Relaxed structures: Y4SiGeTe2

The Ge and Te atoms of Y4SiGeTe2 were arranged in different patterns on the sites that they share. All patterns used one cell of 16 atoms with 6 of these sites, and the atoms and the lattice relaxed.

Y4SiGeTe2 (P2/m), relaxed in r2SCAN (VASP):
{"group": "P2/m", "cell": {"a": 7.343, "b": 4.239, "c": 7.52, "beta": 108.99}, "sites": [["Ge", "1a", 0, 0, 0], ["Si", "1e", 0.5, 0.5, 0], ["Te", "1f", 0, 0.5, 0.5], ["Te", "1g", 0.5, 0, 0.5], ["Y", "2m", 0.2612, 0, 0.7819], ["Y", "2n", 0.24, 0.5, 0.2182]]}

Y4SiGeTe2 (P2/m), relaxed in PBEsol (GPAW):
{"group": "P2/m", "cell": {"a": 7.22, "b": 4.17, "c": 7.395, "beta": 109.01}, "sites": [["Ge", "1a", 0, 0, 0], ["Si", "1e", 0.5, 0.5, 0], ["Te", "1f", 0, 0.5, 0.5], ["Te", "1g", 0.5, 0, 0.5], ["Y", "2m", 0.2604, 0, 0.7784], ["Y", "2n", 0.2416, 0.5, 0.2219]]}

Y4SiGeTe2 (Imma), Imma order with 62% unlike pairs, relaxed in PBEsol (GPAW):
{"group": "Imma", "cell": {"a": 8.361, "b": 11.883, "c": 8.439}, "sites": [["Ge", "4a", 0, 0, 0], ["Si", "4c", 0.25, 0.25, 0.25], ["Te", "4b", 0, 0, 0.5], ["Te", "4d", 0.25, 0.25, 0.75], ["Y", "4e", 0, 0.25, 0.0152], ["Y", "4e", 0, 0.25, 0.4752], ["Y", "8g", 0.25, 0.0098, 0.25]]}

Y4SiGeTe2 (Cmmm), relaxed in PBEsol (GPAW):
{"group": "Cmmm", "cell": {"a": 8.394, "b": 11.831, "c": 4.206}, "sites": [["Ge", "2d", 0, 0, 0.5], ["Si", "2c", 0, 0.5, 0.5], ["Te", "4e", 0.25, 0.25, 0], ["Y", "4g", 0.248, 0.5, 0], ["Y", "4j", 0, 0.2513, 0.5]]}

Y4SiGeTe2 (Imma), Imma order with 46% unlike pairs, relaxed in r2SCAN (VASP):
{"group": "Imma", "cell": {"a": 8.547, "b": 8.559, "c": 12.097}, "sites": [["Ge", "4a", 0, 0, 0], ["Si", "4c", 0.25, 0.25, 0.25], ["Te", "4b", 0, 0, 0.5], ["Te", "4d", 0.25, 0.25, 0.75], ["Y", "8h", 0, 0.0211, 0.2399], ["Y", "8i", 0.2295, 0.25, 0.0107]]}

Y4SiGeTe2 (Imma), Imma order with 46% unlike pairs, relaxed in PBEsol (GPAW):
{"group": "Imma", "cell": {"a": 8.406, "b": 8.419, "c": 11.897}, "sites": [["Ge", "4a", 0, 0, 0], ["Si", "4c", 0.25, 0.25, 0.25], ["Te", "4b", 0, 0, 0.5], ["Te", "4d", 0.25, 0.25, 0.75], ["Y", "8h", 0, 0.019, 0.2411], ["Y", "8i", 0.2321, 0.25, 0.0096]]}
